Relaxed structures: SrTa4O11

In SrTa4O11, one Ta atom in 8 (site 1 of 2) was replaced by Y or Pd. All runs used one cell of 32 atoms, in which the atoms and the lattice relaxed.

Y substituting for Ta (site 1 of 2) in SrTa4O11 (P6322), 1 in 8, spin-polarized, relaxed in r2SCAN:
{"group": "P312", "cell": {"a": 6.422, "c": 12.467}, "sites": [["O", "2h", "1/3", "2/3", 0.2137], ["O", "2i", "2/3", "1/3", 0.2595], ["O", "6l", 0.0245, 0.4231, 0.3905], ["O", "6l", 0.2354, 0.0018, 0.7578], ["O", "6l", 0.4424, 0.0633, 0.0938], ["Sr", "1c", "1/3", "2/3", 0], ["Sr", "1f", "2/3", "1/3", 0.5], ["Ta", "1e", "2/3", "1/3", 0], ["Ta", "6l", 0.0115, 0.3465, 0.2444], ["Y", "1d", "1/3", "2/3", 0.5]]}

Y substituting for Ta (site 1 of 2) in SrTa4O11 (P6322), 1 in 8, spin-polarized, relaxed in PBEsol:
{"group": "P312", "cell": {"a": 6.334, "c": 12.58}, "sites": [["O", "2h", "1/3", "2/3", 0.2144], ["O", "2i", "2/3", "1/3", 0.266], ["O", "6l", 0.0003, 0.2379, 0.7574], ["O", "6l", 0.0283, 0.4231, 0.3923], ["O", "6l", 0.4431, 0.0607, 0.0936], ["Sr", "1c", "1/3", "2/3", 0], ["Sr", "1f", "2/3", "1/3", 0.5], ["Ta", "1e", "2/3", "1/3", 0], ["Ta", "6l", 0.0031, 0.3533, 0.2455], ["Y", "1d", "1/3", "2/3", 0.5]]}

Pd substituting for Ta (site 1 of 2) in SrTa4O11 (P6322), 1 in 8, spin-polarized, relaxed in r2SCAN:
{"group": "P312", "cell": {"a": 6.248, "c": 12.301}, "sites": [["O", "2h", "1/3", "2/3", 0.2157], ["O", "2i", "2/3", "1/3", 0.2891], ["O", "6l", 0.0667, 0.4268, 0.4059], ["O", "6l", 0.2477, 0.0011, 0.7498], ["O", "6l", 0.434, 0.0621, 0.0964], ["Pd", "1d", "1/3", "2/3", 0.5], ["Sr", "1c", "1/3", "2/3", 0], ["Sr", "1f", "2/3", "1/3", 0.5], ["Ta", "1e", "2/3", "1/3", 0], ["Ta", "6l", 0.0014, 0.3592, 0.2518]]}

Pd substituting for Ta (site 1 of 2) in SrTa4O11 (P6322), 1 in 8, spin-polarized, relaxed in PBEsol:
{"group": "P312", "cell": {"a": 6.225, "c": 12.298}, "sites": [["O", "2h", "1/3", "2/3", 0.2146], ["O", "2i", "2/3", "1/3", 0.2907], ["O", "6l", 0.0671, 0.4277, 0.406], ["O", "6l", 0.2496, 0.0012, 0.7497], ["O", "6l", 0.4337, 0.0613, 0.0962], ["Pd", "1d", "1/3", "2/3", 0.5], ["Sr", "1c", "1/3", "2/3", 0], ["Sr", "1f", "2/3", "1/3", 0.5], ["Ta", "1e", "2/3", "1/3", 0], ["Ta", "6l", 0.0013, 0.3616, 0.252]]}
